Relaxed structures: CsTaCl6

In CsTaCl6, every Cl atom was replaced by Br or I. Each began in the structure of CsTaCl6, and the atoms and the lattice relaxed within its symmetry.

CsTaCl6 (C2/m), relaxed in PBEsol (VASP):
{"group": "C2/m", "cell": {"a": 10.377, "b": 7.334, "c": 8.328, "beta": 124.77}, "sites": [["Cl", "4i", 0.215, 0.5, 0.4789], ["Cl", "8j", 0.1226, 0.2726, 0.7435], ["Cs", "2a", 0, 0, 0], ["Ta", "2d", 0, 0.5, 0.5]]}

CsTaCl6 (C2/m), relaxed in mBEEF (VASP):
{"group": "C2/m", "cell": {"a": 10.875, "b": 7.313, "c": 8.325, "beta": 124.2}, "sites": [["Cl", "4i", 0.1952, 0.5, 0.4583], ["Cl", "8j", 0.1231, 0.272, 0.7403], ["Cs", "2a", 0, 0, 0], ["Ta", "2d", 0, 0.5, 0.5]]}

CsTaBr6 (C2/m), relaxed in PBEsol (VASP):
{"group": "C2/m", "cell": {"a": 10.798, "b": 7.609, "c": 8.941, "beta": 125.85}, "sites": [["Br", "4i", 0.2241, 0.5, 0.487], ["Br", "8j", 0.126, 0.2648, 0.7454], ["Cs", "2a", 0, 0, 0], ["Ta", "2d", 0, 0.5, 0.5]]}

CsTaBr6 (C2/m), relaxed in r2SCAN (VASP):
{"group": "C2/m", "cell": {"a": 10.974, "b": 7.738, "c": 9.025, "beta": 125.36}, "sites": [["Br", "4i", 0.221, 0.5, 0.486], ["Br", "8j", 0.1229, 0.268, 0.743], ["Cs", "2a", 0, 0, 0], ["Ta", "2d", 0, 0.5, 0.5]]}

CsTaBr6 (C2/m), relaxed in mBEEF (VASP):
{"group": "C2/m", "cell": {"a": 11.234, "b": 7.853, "c": 8.941, "beta": 124.68}, "sites": [["Br", "4i", 0.2092, 0.5, 0.4742], ["Br", "8j", 0.1221, 0.2724, 0.7419], ["Cs", "2a", 0, 0, 0], ["Ta", "2d", 0, 0.5, 0.5]]}

CsTaBr6 (C2/m), relaxed in vdW-DF-C09 (SIESTA) (doubtful: it relaxed to a cell whose proportions differ from the given one's by over 8%):
{"group": "C2/m", "cell": {"a": 10.496, "b": 7.16, "c": 8.72, "beta": 126.05}, "sites": [["Br", "4i", 0.2268, 0.5, 0.4805], ["Br", "8j", 0.1326, 0.25, 0.7512], ["Cs", "2a", 0, 0, 0], ["Ta", "2d", 0, 0.5, 0.5]]}

CsTaI6 (C2/m), relaxed in PBEsol (VASP):
{"group": "C2/m", "cell": {"a": 11.374, "b": 8.075, "c": 9.62, "beta": 125.53}, "sites": [["Cs", "2a", 0, 0, 0], ["I", "4i", 0.2406, 0, 0.5052], ["I", "8j", 0.1187, 0.2428, 0.7476], ["Ta", "2c", 0, 0, 0.5]]}

CsTaI6 (C2/m), relaxed in r2SCAN (VASP):
{"group": "C2/m", "cell": {"a": 11.699, "b": 8.378, "c": 9.903, "beta": 126.09}, "sites": [["Cs", "2a", 0, 0, 0], ["I", "4i", 0.2359, 0, 0.5056], ["I", "8j", 0.1191, 0.2351, 0.7448], ["Ta", "2c", 0, 0, 0.5]]}

CsTaI6 (C2/m), relaxed in mBEEF (VASP):
{"group": "C2/m", "cell": {"a": 11.952, "b": 8.658, "c": 9.873, "beta": 125.62}, "sites": [["Cs", "2a", 0, 0, 0], ["I", "4i", 0.2204, 0.5, 0.4865], ["I", "8j", 0.1237, 0.2738, 0.7434], ["Ta", "2d", 0, 0.5, 0.5]]}

CsTaI6 (C2/m), relaxed in vdW-DF-C09 (SIESTA):
{"group": "C2/m", "cell": {"a": 10.99, "b": 7.812, "c": 9.366, "beta": 125.09}, "sites": [["Cs", "2a", 0, 0, 0], ["I", "4i", 0.2499, 0, 0.5085], ["I", "8j", 0.1203, 0.2516, 0.7537], ["Ta", "2c", 0, 0, 0.5]]}

CsTaBr6 (C2/m), held on the lattice of CsTaCl6, relaxed in HSE06 (VASP):
{"group": "C2/m", "cell": {"a": 10.719, "b": 7.733, "c": 8.381, "beta": 124.29}, "sites": [["Br", "4i", 0.2154, 0.5, 0.4651], ["Br", "8j", 0.1279, 0.2686, 0.7527], ["Cs", "2a", 0, 0, 0], ["Ta", "2d", 0, 0.5, 0.5]]}

CsTaBr6 (C2/m), held on the lattice of CsTaCl6, relaxed in PBEsol (VASP):
{"group": "C2/m", "cell": {"a": 10.379, "b": 7.334, "c": 8.328, "beta": 124.78}, "sites": [["Br", "4i", 0.2257, 0.5, 0.4722], ["Br", "8j", 0.131, 0.2557, 0.7551], ["Cs", "2a", 0, 0, 0], ["Ta", "2d", 0, 0.5, 0.5]]}

CsTaBr6 (C2/m), held on the lattice of CsTaCl6, relaxed in r2SCAN (VASP):
{"group": "C2/m", "cell": {"a": 10.558, "b": 7.275, "c": 8.421, "beta": 124.74}, "sites": [["Br", "4i", 0.2213, 0.5, 0.4701], ["Br", "8j", 0.13, 0.2542, 0.7538], ["Cs", "2a", 0, 0, 0], ["Ta", "2d", 0, 0.5, 0.5]]}

CsTaBr6 (C2/m), held on the lattice of CsTaCl6, relaxed in mBEEF (VASP):
{"group": "C2/m", "cell": {"a": 10.879, "b": 7.305, "c": 8.328, "beta": 124.23}, "sites": [["Br", "4i", 0.2053, 0.5, 0.4524], ["Br", "8j", 0.1307, 0.2569, 0.7527], ["Cs", "2a", 0, 0, 0], ["Ta", "2d", 0, 0.5, 0.5]]}

CsTaBr6 (C2/m), held on the lattice of CsTaCl6, relaxed in vdW-DF-C09 (SIESTA) (doubtful: it relaxed to a cell whose proportions differ from the given one's by over 8%):
{"group": "C2/m", "cell": {"a": 10.24, "b": 6.701, "c": 8.164, "beta": 125.85}, "sites": [["Br", "4i", 0.2239, 0.5, 0.4652], ["Br", "8j", 0.1396, 0.2383, 0.7617], ["Cs", "2a", 0, 0, 0], ["Ta", "2d", 0, 0.5, 0.5]]}
